Relaxed structures: Sr2Au4Zn3Ga

One point defect at a time was put into Sr2Au4Zn3Ga: Zn vacancy (4-fold site); Zn-on-Au antisite (site 1 of 3); Ga-on-Au antisite (site 2 of 3). The perfect cell has 30 atoms. Its lattice was held, and the atoms relaxed.

Sr2Au4Zn3Ga (P-4m2), relaxed in r2SCAN:
{"group": "P-4m2", "cell": {"a": 4.613, "c": 10.01}, "sites": [["Au", "1a", 0, 0, 0], ["Au", "1b", 0.5, 0.5, 0], ["Au", "2g", 0, 0.5, 0.3766], ["Ga", "1d", 0, 0, 0.5], ["Sr", "2g", 0, 0.5, 0.7548], ["Zn", "1c", 0.5, 0.5, 0.5], ["Zn", "2g", 0, 0.5, 0.1215]]}

Sr2Au4Zn3Ga (P-4m2), relaxed in PBEsol:
{"group": "P-4m2", "cell": {"a": 4.55, "c": 10.054}, "sites": [["Au", "1a", 0, 0, 0], ["Au", "1b", 0.5, 0.5, 0], ["Au", "2g", 0, 0.5, 0.375], ["Ga", "1d", 0, 0, 0.5], ["Sr", "2g", 0, 0.5, 0.7549], ["Zn", "1c", 0.5, 0.5, 0.5], ["Zn", "2g", 0, 0.5, 0.123]]}

A neutral Zn vacancy (4-fold site) in Sr2Au4Zn3Ga (P-4m2), 30-atom cell, relaxed in r2SCAN:
{"group": "C222", "cell": {"a": 6.524, "b": 19.571, "c": 10.01}, "sites": [["Au", "2a", 0, 0, 0], ["Au", "2b", 0, 0.5, 0], ["Au", "4g", 0, 0.1613, 0], ["Au", "4g", 0, 0.3377, 0], ["Au", "4k", 0.25, 0.25, 0.3668], ["Au", "8l", 0.2477, 0.0851, 0.6167], ["Ga", "2d", 0, 0, 0.5], ["Ga", "4h", 0, 0.3305, 0.5], ["Sr", "4k", 0.25, 0.25, 0.7603], ["Sr", "8l", 0.2429, 0.4181, 0.2539], ["Zn", "4h", 0, 0.1716, 0.5], ["Zn", "4k", 0.25, 0.25, 0.1111], ["Zn", "8l", 0.2499, 0.0807, 0.8722]]}

A neutral Zn vacancy (4-fold site) in Sr2Au4Zn3Ga (P-4m2), 30-atom cell, relaxed in PBEsol:
{"group": "C222", "cell": {"a": 6.435, "b": 19.305, "c": 10.054}, "sites": [["Au", "2a", 0, 0, 0], ["Au", "2b", 0, 0.5, 0], ["Au", "4g", 0, 0.1588, 0], ["Au", "4g", 0, 0.3403, 0], ["Au", "4k", 0.25, 0.25, 0.3607], ["Au", "8l", 0.2492, 0.4149, 0.6147], ["Ga", "2d", 0, 0, 0.5], ["Ga", "4h", 0, 0.3284, 0.5], ["Sr", "4k", 0.25, 0.25, 0.7632], ["Sr", "8l", 0.2439, 0.4174, 0.2546], ["Zn", "4h", 0, 0.1727, 0.5], ["Zn", "4k", 0.25, 0.25, 0.107], ["Zn", "8l", 0.25, 0.0796, 0.867]]}

A neutral Zn-on-Au antisite (site 1 of 3) in Sr2Au4Zn3Ga (P-4m2), 30-atom cell, relaxed in r2SCAN:
30
Lattice="-4.613 -4.613 0 0 0 -10.0097 9.226 -4.613 0" pbc="T T T"
Zn 4.592 -9.077 -9.999
Au 2.397 -7.052 -10.002
Au 6.83 -6.982 -9.997
Au 4.654 -4.625 -9.999
Au -0.066 -4.508 -9.999
Au 2.258 -2.317 -9.997
Zn 2.291 -4.682 -8.872
Zn 6.977 -4.699 -8.753
Zn -2.394 -4.644 -8.764
Sr 4.595 -2.297 -7.592
Sr 4.595 -6.884 -7.478
Sr -0.008 -2.328 -7.535
Au 2.282 -4.611 -6.304
Au -2.297 -4.649 -6.206
Au 6.892 -4.608 -6.192
Zn 2.226 -6.882 -5.002
Ga 0.019 -4.614 -4.985
Ga 4.554 -4.531 -5.001
Zn 2.314 -2.352 -4.985
Zn -2.283 -2.326 -4.992
Ga -0.004 -0.017 -4.995
Au 4.582 -6.885 -3.856
Au -0.029 -6.887 -3.678
Au 0.01 -2.307 -3.725
Sr -2.294 -4.618 -2.459
Sr 6.88 -4.601 -2.492
Sr 2.284 -4.602 -2.401
Zn 4.612 -6.901 -1.312
Zn -0.066 -2.141 -1.155
Zn 0.018 -6.875 -1.109

A neutral Zn-on-Au antisite (site 1 of 3) in Sr2Au4Zn3Ga (P-4m2), 30-atom cell, relaxed in PBEsol:
30
Lattice="-4.5502 -4.5502 0 0 0 -10.0542 9.1003 -4.5502 0" pbc="T T T"
Zn 4.539 -8.952 -10.042
Au 2.393 -6.961 -10.048
Au 6.725 -6.879 -10.043
Au 4.618 -4.613 -10.046
Au -0.1 -4.438 -10.042
Au 2.209 -2.243 -10.041
Zn 2.257 -4.602 -8.943
Zn -2.373 -4.557 -8.753
Zn 6.898 -4.635 -8.759
Sr 4.535 -2.271 -7.652
Sr -0.003 -2.304 -7.563
Sr 4.527 -6.789 -7.495
Au 2.249 -4.543 -6.392
Au -2.252 -4.596 -6.219
Au 6.785 -4.528 -6.218
Zn 2.163 -6.759 -5.027
Ga 0.044 -4.572 -5.002
Ga 4.469 -4.444 -5.026
Zn -2.239 -2.288 -5.016
Zn 2.301 -2.344 -5.003
Ga -0.006 -0.032 -5.017
Au 4.508 -6.784 -3.901
Au 0.025 -2.292 -3.73
Au -0.032 -6.795 -3.635
Sr -2.259 -4.558 -2.483
Sr 6.782 -4.531 -2.517
Sr 2.253 -4.538 -2.384
Zn 4.558 -6.832 -1.378
Zn -0.08 -2.108 -1.182
Zn 0.024 -6.8 -1.082

A neutral Ga-on-Au antisite (site 2 of 3) in Sr2Au4Zn3Ga (P-4m2), 30-atom cell, relaxed in r2SCAN:
{"group": "C222", "cell": {"a": 6.524, "b": 19.571, "c": 10.01}, "sites": [["Au", "2a", 0, 0, 0], ["Au", "4g", 0, 0.1595, 0], ["Au", "4g", 0, 0.3386, 0], ["Au", "4k", 0.25, 0.25, 0.3645], ["Au", "8l", 0.248, 0.086, 0.6161], ["Ga", "2b", 0, 0.5, 0], ["Ga", "2d", 0, 0, 0.5], ["Ga", "4h", 0, 0.3285, 0.5], ["Sr", "4k", 0.25, 0.25, 0.7627], ["Sr", "8l", 0.2499, 0.0844, 0.2499], ["Zn", "2c", 0, 0.5, 0.5], ["Zn", "4h", 0, 0.1724, 0.5], ["Zn", "4k", 0.25, 0.25, 0.1082], ["Zn", "8l", 0.2438, 0.4217, 0.8709]]}

A neutral Ga-on-Au antisite (site 2 of 3) in Sr2Au4Zn3Ga (P-4m2), 30-atom cell, relaxed in PBEsol:
{"group": "C222", "cell": {"a": 6.435, "b": 19.305, "c": 10.054}, "sites": [["Au", "2a", 0, 0, 0], ["Au", "4g", 0, 0.1576, 0], ["Au", "4g", 0, 0.3408, 0], ["Au", "4k", 0.25, 0.25, 0.3586], ["Au", "8l", 0.248, 0.0869, 0.6155], ["Ga", "2b", 0, 0.5, 0], ["Ga", "2d", 0, 0, 0.5], ["Ga", "4h", 0, 0.3268, 0.5], ["Sr", "4k", 0.25, 0.25, 0.7651], ["Sr", "8l", 0.2496, 0.0848, 0.2514], ["Zn", "2c", 0, 0.5, 0.5], ["Zn", "4h", 0, 0.1742, 0.5], ["Zn", "4k", 0.25, 0.25, 0.1047], ["Zn", "8l", 0.2444, 0.4225, 0.8669]]}
